Monoclinic Hf2SnGeO8 from first principles

Hf2SnGeO8 was derived from HfSnO4 (P21/m; itself made from HfO2 by substitution) by replacing 50% of the Sn by Ge in an ordered pattern.

GPAW relaxed the cell in LDA, with GPAW's LDA PAW data sets, plane waves to 800 eV, Gaussian smearing of 0.02 eV. That geometry also served for the hybrid r2SCANh (VASP). A copy was also relaxed with the machine-learned potential MACE-MPA-0+D3(BJ).

Computing times, on virtual CPUs of a shared server
Method | k-points | One run
LDA (GPAW) | 5×8×4 | 4.3 min on 6 CPUs
SCAN (VASP) | 5×8×4 | not given
r2SCANh (VASP) | 3×5×2 | not given
MACE-MPA-0+D3(BJ) | n/a | under 1 s on 1 CPU
One run is the wall time to compute the 12-atom cell from scratch, at fixed geometry with those k-points, plus any analysis of its bands, orbitals and charges, which differs between methods.

A machine-learned potential finds that this structure, once disturbed, distorts and gains at least 45 meV per atom. The r2SCANh k-mesh misses a band edge, which was reached by a step of 0.09 eV along the LDA bands.

The crystal is monoclinic (Pm). Its primitive cell in fractional coordinates:
a, b, c = 5.836, 3.452, 6.985 Å; α, β, γ = 90°, 112.97°, 90°
O 0.1589 0.75 0.0806
O 0.3633 0.25 0.4344
O 0.5954 0.25 0.1731
O 0.4028 0.75 0.8479
O 0.668 0.75 0.5555
O 0.8335 0.25 0.9186
O 0.0522 0.25 0.639
O 0.9361 0.75 0.3476
Ge 0.7152 0.25 0.462
Sn 0.2823 0.75 0.5379
Hf 0.2113 0.25 0.9555
Hf 0.7811 0.75 0.0478

Property | Method and value
Band gap (eV) | LDA gives 2.81, r2SCANh gives 4.36
Formation energy (eV/atom) | LDA gives −2.822, MACE-MPA-0+D3(BJ) gives −2.714
Volume per atom (Å³) | LDA gives 10.80, MACE-MPA-0+D3(BJ) gives 11.22
Bulk modulus (GPa) | MACE-MPA-0+D3(BJ) gives 140

In LDA the gap is indirect; the valence edge is mainly O p; the conduction edge is mainly O s, Ge s and O p.

At 0 K, MACE-MPA-0+D3(BJ) finds no imaginary vibration in a supercell of 24 atoms.